Tetragonal PbLaS2F from first principles

PbLaS2F was modelled from BaLaS2F (P4/nmm) by replacing Ba by Pb.

Method
HSE06: hybrid DFT (our DFT code), gave the structure
r2SCAN: meta-GGA DFT (our DFT code), relaxed for itself
r2SCAN+SOC: meta-GGA DFT (our DFT code), relaxed for itself

Computing times, on virtual CPUs of a shared AMD EPYC server
Method | k-points | One run
HSE06 (our DFT code) | 6×6×2 | 82 s on 2 CPUs
r2SCAN (our DFT code) | 6×6×2 | 34 s on 1 CPU
r2SCAN+SOC (our DFT code) | 6×6×2 | 2.3 min on 1 CPU
HISS+SOC (our DFT code) | 4×4×1 | 4.6 min on 2 CPUs
One run is the wall time to compute the 10-atom cell from scratch, at fixed geometry with those k-points, plus any analysis of its bands, orbitals and charges, which differs between methods. Semilocal runs correct the energies, forces and stresses of HISS+SOC (our DFT code) for a coarse k-mesh, and a single run's time leaves them out.

A machine-learned potential finds that this structure, once disturbed, distorts and gains at least 52 meV per atom. The formation energy's elemental references include the S8 molecule.

Structure
The crystal is tetragonal (P4/nmm). Its primitive cell in extended XYZ format, in Å:
10
Lattice="0 0 4.105 -4.105 0 0 0 -14.4292 0" pbc="T T T"
F 0 0 0
F -2.053 0 2.053
S 0 -5.912 2.053
S -2.053 -8.517 0
S 0 -11.66 2.053
S -2.053 -2.769 0
Pb 0 -1.5 2.053
Pb -2.053 -12.929 0
La 0 -9.054 2.053
La -2.053 -5.375 0

Properties
Property | Method and value
Band gap (eV) | HSE06 gives 0.70, r2SCAN gives 0.30, r2SCAN+SOC gives 0.27
Formation energy (eV/atom) | HSE06 gives −1.928, r2SCAN gives −2.062, r2SCAN+SOC gives −1.993
Volume per atom (Å³) | HSE06 gives 24.31, r2SCAN gives 24.30, r2SCAN+SOC gives 24.27
Harmonic-mean electron mass (m_e) | r2SCAN gives 0.491
Harmonic-mean hole mass (m_e) | r2SCAN gives 0.96
Highest TO phonon at Γ (cm⁻¹) | HSE06 gives 368, r2SCAN gives 362

Local-orbital vdW-DF-cx in the program SIESTA disagrees on the band gap, giving 0.00 eV. PBEsol in our DFT code disagrees on the band gap, giving 0.00 eV.

Stability
At 0 K, HSE06 finds it unstable, with imaginary vibration at the zone centre (down to 38i cm⁻¹).